Relaxed structures: CaCdI4

In CaCdI4, one I atom in 24 (next to 1 Ca and 2 Cd) was replaced by Se, Br or Te. All runs used one cell of 36 atoms, in which the atoms and the lattice relaxed.

CaCdI4 (C2/m), relaxed in r2SCAN+D3(BJ):
{"group": "C2/m", "cell": {"a": 15.888, "b": 4.356, "c": 7.562, "beta": 118.4}, "sites": [["Ca", "2a", 0, 0, 0], ["Cd", "2d", 0, 0.5, 0.5], ["I", "4i", 0.1243, 0, 0.4681], ["I", "4i", 0.1262, 0.5, 0.9495]]}

Se substituting for I (next to 1 Ca and 2 Cd) in CaCdI4 (C2/m), 1 in 24, spin-polarized, relaxed in r2SCAN+D3(BJ):
36
Lattice="4.5279 6.5342 6.509 -4.5279 6.5342 -6.509 -11.297 -6.5342 7.0407" pbc="T T T"
Se -4.641 6.534 -3.575
Cd -6.155 4.338 -3.061
I -5.718 4.354 -0.085
Ca -0.004 4.353 -0.008
Ca -0.004 8.715 -0.008
Ca -7.891 2.177 0.28
Ca -7.896 6.534 0.271
I -2.167 2.183 0.389
I -2.176 6.534 0.392
I -2.167 10.885 0.389
I -10.068 0 0.669
I -10.071 4.352 0.678
I 0.426 4.371 3.095
I 0.426 8.698 3.095
I -7.526 -2.176 3.386
I -7.526 2.176 3.386
Cd -1.627 2.196 3.448
I -7.511 6.534 3.378
Cd -1.657 6.534 3.384
Cd -9.614 0 3.654
I -3.791 0 3.684
I -3.717 4.336 3.674
Cd -9.6 4.359 3.651
I -3.717 8.733 3.674
I -11.699 -2.167 3.927
I -11.699 2.167 3.927
I -1.19 2.181 6.424
I -1.193 6.534 6.367
I -9.121 -4.354 6.63
I -9.127 0 6.627
I -9.121 4.353 6.63
Ca -3.363 4.357 6.789
I -5.543 2.182 7.187
Cd -5.072 2.175 10.16
I -7.146 0 10.424
Ca -6.765 0 13.534

Se substituting for I (next to 1 Ca and 2 Cd) in CaCdI4 (C2/m), 1 in 24, spin-polarized, relaxed in rVV10:
36
Lattice="4.4005 6.5889 6.4769 -4.4005 6.5889 -6.4769 -11.2025 -6.5889 7.1616" pbc="T T T"
Se -4.391 6.589 -3.502
Cd -5.983 4.421 -2.988
I -5.599 4.385 0.031
Ca -0.021 4.393 -0.016
Ca -0.021 8.785 -0.016
Ca -7.787 2.193 0.349
I -2.209 6.589 0.336
I -2.174 2.188 0.376
Ca -7.786 6.589 0.354
I -2.174 10.99 0.376
Ca -15.578 0 0.691
I -9.979 0 0.719
I -9.978 4.39 0.738
I 0.453 4.421 3.102
I 0.453 8.757 3.102
Cd -1.688 6.589 3.395
I -7.394 -2.188 3.478
I -7.394 2.188 3.478
Cd -1.582 2.168 3.489
I -7.365 6.589 3.475
Cd -9.534 0 3.747
I -3.845 0 3.725
I -3.746 4.348 3.696
Cd -9.504 4.395 3.746
I -3.746 8.829 3.696
I -11.665 -2.177 4.023
I -11.665 2.177 4.023
I -1.204 6.589 6.43
I -1.199 2.204 6.508
I -9.016 -4.375 6.759
I -9.032 0 6.763
I -9.016 4.375 6.759
Ca -3.387 4.396 6.826
I -5.578 2.199 7.215
Cd -5.103 2.194 10.223
I -7.208 0 10.509

Br substituting for I (next to 1 Ca and 2 Cd) in CaCdI4 (C2/m), 1 in 24, relaxed in r2SCAN+D3(BJ):
36
Lattice="4.5589 6.5218 6.4883 -4.5589 6.5218 -6.4883 -11.3198 -6.5218 6.9807" pbc="T T T"
Ca -4.521 6.522 -6.369
Br -4.382 6.522 -3.483
Cd -6.264 4.364 -3.143
I -5.744 4.366 -0.195
Ca -7.923 2.181 0.241
Ca -7.933 6.522 0.248
I -2.168 2.17 0.392
I -2.171 6.522 0.38
I -2.168 10.874 0.392
I -10.095 0 0.641
I -10.106 4.35 0.653
I 0.39 4.324 3.092
I 0.39 8.72 3.092
I -7.542 -2.182 3.343
I -7.542 2.182 3.343
Cd -1.705 2.158 3.346
I -7.539 6.522 3.346
Cd -1.691 6.522 3.354
Cd -9.621 0 3.615
I -3.79 0 3.636
Cd -9.633 4.355 3.631
I -3.779 4.353 3.634
I -3.779 8.69 3.634
I -11.712 -2.168 3.887
I -11.712 2.168 3.887
I -1.185 2.156 6.293
I -1.193 6.522 6.326
I -9.128 -4.344 6.607
I -9.131 0 6.59
I -9.128 4.344 6.607
Ca -3.364 4.34 6.73
Ca -11.311 -2.173 6.977
Ca -11.311 2.173 6.977
I -5.547 2.172 7.141
Cd -5.074 2.166 10.12
I -7.141 0 10.444

Br substituting for I (next to 1 Ca and 2 Cd) in CaCdI4 (C2/m), 1 in 24, relaxed in rVV10:
36
Lattice="4.4548 6.5797 6.4668 -4.4548 6.5797 -6.4668 -11.2313 -6.5797 7.0771" pbc="T T T"
Ca -4.408 6.58 -6.333
Br -4.215 6.58 -3.436
Cd -6.156 4.399 -3.1
I -5.633 4.402 -0.113
Ca -7.828 2.199 0.299
Ca -7.835 6.58 0.308
I -2.187 6.58 0.347
I -2.178 2.186 0.375
I -2.178 10.974 0.375
I -10.015 0 0.676
I -10.024 4.389 0.688
I 0.43 4.366 3.108
I 0.43 8.794 3.108
I -7.412 -2.202 3.418
I -7.412 2.202 3.418
Cd -1.701 2.18 3.367
I -7.41 6.58 3.421
Cd -1.7 6.58 3.366
Cd -9.533 0 3.692
I -3.825 0 3.656
Cd -9.551 4.394 3.707
I -3.825 4.391 3.654
I -3.825 8.768 3.654
I -11.671 -2.182 3.966
I -11.671 2.182 3.966
I -1.178 2.178 6.354
I -1.189 6.58 6.384
I -9.025 -4.38 6.72
I -9.028 0 6.712
I -9.025 4.38 6.72
Ca -3.374 4.381 6.766
Ca -11.223 -2.191 7.072
Ca -11.223 2.191 7.072
I -5.569 2.19 7.155
Cd -5.096 2.186 10.174
I -7.201 0 10.51

Te substituting for I (next to 1 Ca and 2 Cd) in CaCdI4 (C2/m), 1 in 24, spin-polarized, relaxed in r2SCAN+D3(BJ):
36
Lattice="4.4869 6.5467 6.5137 -4.4869 6.5467 -6.5137 -11.3065 -6.5467 7.1221" pbc="T T T"
Te -4.338 6.547 -3.499
Cd -6.105 4.342 -2.968
I -5.718 4.339 0.015
Ca -0.025 4.359 -0.008
Ca -0.025 8.734 -0.008
Ca -7.895 2.168 0.321
Ca -7.885 6.547 0.317
I -2.139 2.154 0.434
I -2.197 6.547 0.386
I -2.139 10.939 0.434
I -10.081 0 0.718
I -10.066 4.356 0.714
I 0.41 4.416 3.104
I 0.41 8.677 3.104
I -7.547 -2.163 3.431
I -7.547 2.163 3.431
I -7.521 6.547 3.425
Cd -1.671 6.547 3.414
Cd -1.619 2.205 3.545
Cd -9.649 0 3.709
I -3.791 0 3.749
I -3.716 4.337 3.71
Cd -9.599 4.352 3.677
I -3.716 8.756 3.71
I -11.726 -2.172 3.99
I -11.726 2.172 3.99
I -1.231 6.547 6.411
I -1.231 2.207 6.528
I -9.138 -4.346 6.649
I -9.138 4.346 6.649
I -9.165 0 6.68
Ca -3.408 4.379 6.835
I -5.579 2.191 7.227
Cd -5.112 2.195 10.19
I -7.192 0 10.411
Ca -6.804 0 13.471

Te substituting for I (next to 1 Ca and 2 Cd) in CaCdI4 (C2/m), 1 in 24, spin-polarized, relaxed in rVV10:
36
Lattice="4.3679 6.6046 6.4868 -4.3679 6.6046 -6.4868 -11.2087 -6.6046 7.2319" pbc="T T T"
Te -4.093 6.605 -3.419
Cd -5.933 4.42 -2.909
Ca -0.045 4.4 -0.018
Ca -0.045 8.81 -0.018
I -5.603 4.371 0.121
I -2.233 6.605 0.327
Ca -7.794 2.187 0.385
I -2.153 2.166 0.416
Ca -7.774 6.605 0.386
I -2.153 11.044 0.416
I -9.995 0 0.761
I -9.974 4.4 0.765
I 0.438 4.474 3.104
I 0.438 8.735 3.104
Cd -1.706 6.605 3.434
I -7.415 -2.177 3.516
I -7.415 2.177 3.516
I -7.365 6.605 3.511
Cd -1.565 2.185 3.578
I -3.742 4.351 3.733
I -3.742 8.858 3.733
Cd -9.571 0 3.791
I -3.825 0 3.775
Cd -9.491 4.396 3.764
I -11.692 -2.188 4.074
I -11.692 2.188 4.074
I -1.238 6.605 6.476
I -1.235 2.234 6.608
I -9.036 -4.372 6.775
I -9.072 0 6.8
I -9.036 4.372 6.775
Ca -3.426 4.418 6.872
I -5.606 2.205 7.252
Cd -5.124 2.209 10.25
I -7.237 0 10.493
Ca -6.818 0 13.583
